Relaxed structures: SiWO5

Hydrostatic pressure was applied to SiWO5. The atoms and the lattice relaxed at each pressure.

SiWO5 (I4mm), at 5 GPa, relaxed in PBEsol (GPAW):
{"group": "I4mm", "cell": {"a": 4.901, "c": 8.378}, "sites": [["O", "2a", 0, 0, 0.9934], ["O", "8c", 0.2405, 0.2405, 0.7524], ["Si", "2a", 0, 0, 0.7926], ["W", "2a", 0, 0, 0.2044]]}

SiWO5 (I4mm), at 10 GPa, relaxed in PBEsol (GPAW):
{"group": "I4mm", "cell": {"a": 4.884, "c": 8.196}, "sites": [["O", "2a", 0, 0, 0.9933], ["O", "8c", 0.24, 0.24, 0.7524], ["Si", "2a", 0, 0, 0.7902], ["W", "2a", 0, 0, 0.2069]]}

SiWO5 (I4mm), at 15 GPa, relaxed in PBEsol (GPAW) (doubtful):
{"group": "I4mm", "cell": {"a": 4.872, "c": 8.004}, "sites": [["O", "2a", 0, 0, 0.9934], ["O", "8c", 0.2395, 0.2395, 0.7523], ["Si", "2a", 0, 0, 0.7874], ["W", "2a", 0, 0, 0.21]]}

SiWO5 (I4mm), at 20 GPa, relaxed in PBEsol (GPAW) (doubtful):
{"group": "I4mm", "cell": {"a": 4.865, "c": 7.796}, "sites": [["O", "2a", 0, 0, 0.9938], ["O", "8c", 0.239, 0.239, 0.752], ["Si", "2a", 0, 0, 0.7841], ["W", "2a", 0, 0, 0.2141]]}
